Relaxed structures: PtNi3Cu2Al4

In PtNi3Cu2Al4, one Al atom in 16 (next to 3 Al, 2 Ni and 3 Pt) was replaced by Ga or Cd. All runs used one cell of 40 atoms, in which the atoms and the lattice relaxed.

Ga substituting for Al (next to 3 Al, 2 Ni and 3 Pt) in PtNi3Cu2Al4 (P3m1), 1 in 16, relaxed in r2SCAN:
{"group": "P3m1", "cell": {"a": 8.024, "c": 9.827}, "sites": [["Al", "1a", 0, 0, 0.3169], ["Al", "1b", "1/3", "2/3", 0.0342], ["Al", "1c", "2/3", "1/3", 0.6626], ["Al", "3d", 0.0001, 0.5001, 0.8167], ["Al", "3d", 0.1672, 0.3344, 0.6614], ["Al", "3d", 0.3346, 0.1673, 0.0473], ["Al", "3d", 0.5, 0, 0.3204], ["Cu", "1b", "1/3", "2/3", 0.4922], ["Cu", "1c", "2/3", "1/3", 0.1834], ["Cu", "3d", 0.1671, 0.3343, 0.1823], ["Cu", "3d", 0.3338, 0.1669, 0.4916], ["Ga", "1a", 0, 0, 0.8084], ["Ni", "1a", 0, 0, 0.0721], ["Ni", "1a", 0, 0, 0.564], ["Ni", "1c", "2/3", "1/3", 0.4248], ["Ni", "3d", 0.0012, 0.5006, 0.0759], ["Ni", "3d", 0.1665, 0.333, 0.4237], ["Ni", "3d", 0.5001, 0.0002, 0.5689], ["Pt", "1c", "2/3", "1/3", 0.9197], ["Pt", "3d", 0.1662, 0.3324, 0.9191]]}

Ga substituting for Al (next to 3 Al, 2 Ni and 3 Pt) in PtNi3Cu2Al4 (P3m1), 1 in 16, relaxed in PBEsol:
{"group": "P3m1", "cell": {"a": 8.003, "c": 9.812}, "sites": [["Al", "1a", 0, 0, 0.316], ["Al", "1b", "1/3", "2/3", 0.0376], ["Al", "1c", "2/3", "1/3", 0.6622], ["Al", "3d", 0.0002, 0.5001, 0.8162], ["Al", "3d", 0.1669, 0.3338, 0.6611], ["Al", "3d", 0.3344, 0.1672, 0.0507], ["Al", "3d", 0.5, 0, 0.3193], ["Cu", "1b", "1/3", "2/3", 0.4926], ["Cu", "1c", "2/3", "1/3", 0.1835], ["Cu", "3d", 0.1673, 0.3345, 0.1824], ["Cu", "3d", 0.3338, 0.1669, 0.4921], ["Ga", "1a", 0, 0, 0.8084], ["Ni", "1a", 0, 0, 0.0706], ["Ni", "1a", 0, 0, 0.5633], ["Ni", "1c", "2/3", "1/3", 0.4247], ["Ni", "3d", 0.0011, 0.5005, 0.0743], ["Ni", "3d", 0.1665, 0.333, 0.4236], ["Ni", "3d", 0.5001, 0.0001, 0.568], ["Pt", "1c", "2/3", "1/3", 0.9201], ["Pt", "3d", 0.1661, 0.3322, 0.9195]]}

Cd substituting for Al (next to 3 Al, 2 Ni and 3 Pt) in PtNi3Cu2Al4 (P3m1), 1 in 16, relaxed in r2SCAN:
{"group": "P3m1", "cell": {"a": 8.049, "c": 9.875}, "sites": [["Al", "1a", 0, 0, 0.3158], ["Al", "1b", "1/3", "2/3", 0.0592], ["Al", "1c", "2/3", "1/3", 0.6606], ["Al", "3d", 0.172, 0.3439, 0.661], ["Al", "3d", 0.3312, 0.1656, 0.0389], ["Al", "3d", 0.5001, 0.0002, 0.321], ["Al", "3d", 0.5016, 0.0031, 0.8153], ["Cd", "1a", 0, 0, 0.807], ["Cu", "1b", "1/3", "2/3", 0.4894], ["Cu", "1c", "2/3", "1/3", 0.1829], ["Cu", "3d", 0.1657, 0.3315, 0.1835], ["Cu", "3d", 0.3346, 0.1673, 0.4918], ["Ni", "1a", 0, 0, 0.0777], ["Ni", "1a", 0, 0, 0.5525], ["Ni", "1c", "2/3", "1/3", 0.4232], ["Ni", "3d", 0.1663, 0.3325, 0.4239], ["Ni", "3d", 0.5004, 0.0008, 0.5679], ["Ni", "3d", 0.5018, 0.0036, 0.0779], ["Pt", "1c", "2/3", "1/3", 0.9193], ["Pt", "3d", 0.1756, 0.3511, 0.9232]]}

Cd substituting for Al (next to 3 Al, 2 Ni and 3 Pt) in PtNi3Cu2Al4 (P3m1), 1 in 16, relaxed in PBEsol:
{"group": "P3m1", "cell": {"a": 8.025, "c": 9.858}, "sites": [["Al", "1a", 0, 0, 0.3152], ["Al", "1b", "1/3", "2/3", 0.0635], ["Al", "1c", "2/3", "1/3", 0.66], ["Al", "3d", 0.1705, 0.341, 0.661], ["Al", "3d", 0.3311, 0.1656, 0.0409], ["Al", "3d", 0.5001, 0.0001, 0.3198], ["Al", "3d", 0.5014, 0.0029, 0.8146], ["Cd", "1a", 0, 0, 0.8077], ["Cu", "1b", "1/3", "2/3", 0.4899], ["Cu", "1c", "2/3", "1/3", 0.1827], ["Cu", "3d", 0.1654, 0.3308, 0.1837], ["Cu", "3d", 0.3347, 0.1673, 0.4922], ["Ni", "1a", 0, 0, 0.0763], ["Ni", "1a", 0, 0, 0.5525], ["Ni", "1c", "2/3", "1/3", 0.4229], ["Ni", "3d", 0.1663, 0.3327, 0.424], ["Ni", "3d", 0.5002, 0.0004, 0.567], ["Ni", "3d", 0.5017, 0.0033, 0.0764], ["Pt", "1c", "2/3", "1/3", 0.9196], ["Pt", "3d", 0.1757, 0.3514, 0.9237]]}
